Relaxed structures: NiTe

Films of NiTe with (10-10) faces were cut to different thicknesses. Each has the bulk's composition, and bare surfaces. The in-plane lattice was held at the bulk's, and all atoms relaxed.

NiTe (P63/mmc), relaxed in PBEsol (Quantum ESPRESSO):
{"group": "P6_3/mmc", "cell": {"a": 3.993, "c": 5.183}, "sites": [["Ni", "2a", 0, 0, 0], ["Te", "2c", "1/3", "2/3", 0.25]]}

The (10-10) surface of NiTe (P63/mmc), 3.4 Å film, relaxed in PBEsol (Quantum ESPRESSO) (doubtful):
4
Lattice="3.9937 0 0 0 5.1832 0 0 0 15.2933" pbc="T T F"
Te 0 1.296 6.662
Ni 1.997 0 7.647
Ni 1.997 2.592 7.647
Te 0 3.887 8.631

The (10-10) surface of NiTe (P63/mmc), 6.9 Å film, relaxed in PBEsol (Quantum ESPRESSO):
8
Lattice="3.9937 0 0 0 5.1832 0 0 0 18.7334" pbc="T T F"
Te 0 1.296 6.595
Ni 1.997 0.048 7.782
Ni 1.997 2.544 7.782
Te 0 3.887 8.661
Te 1.997 1.296 10.072
Ni 0 2.639 10.951
Ni 0 5.136 10.951
Te 1.997 3.887 12.138

The (10-10) surface of NiTe (P63/mmc), 10.3 Å film, relaxed in PBEsol (Quantum ESPRESSO):
12
Lattice="3.9937 0 0 0 5.1832 0 0 0 22.1734" pbc="T T F"
Te 0 1.296 6.552
Ni 1.997 0.034 7.734
Ni 1.997 2.558 7.734
Te 0 3.887 8.699
Te 1.997 1.296 10
Ni 0 0 11.087
Ni 0 2.592 11.087
Te 1.997 3.887 12.174
Te 0 1.296 13.474
Ni 1.997 2.626 14.439
Ni 1.997 5.149 14.439
Te 0 3.887 15.621

The (10-10) surface of NiTe (P63/mmc), 13.8 Å film, relaxed in PBEsol (Quantum ESPRESSO) (doubtful):
16
Lattice="3.9937 0 0 0 5.1832 0 0 0 25.6134" pbc="T T F"
Te 0 1.296 6.543
Ni 1.997 0.031 7.72
Ni 1.997 2.561 7.72
Te 0 3.887 8.693
Te 1.997 1.296 9.984
Ni 0 2.596 11.05
Ni 0 5.178 11.05
Te 1.997 3.887 12.207
Te 0 1.296 13.406
Ni 1.997 0.005 14.564
Ni 1.997 2.587 14.564
Te 0 3.887 15.629
Te 1.997 1.296 16.92
Ni 0 2.623 17.893
Ni 0 5.152 17.893
Te 1.997 3.887 19.071
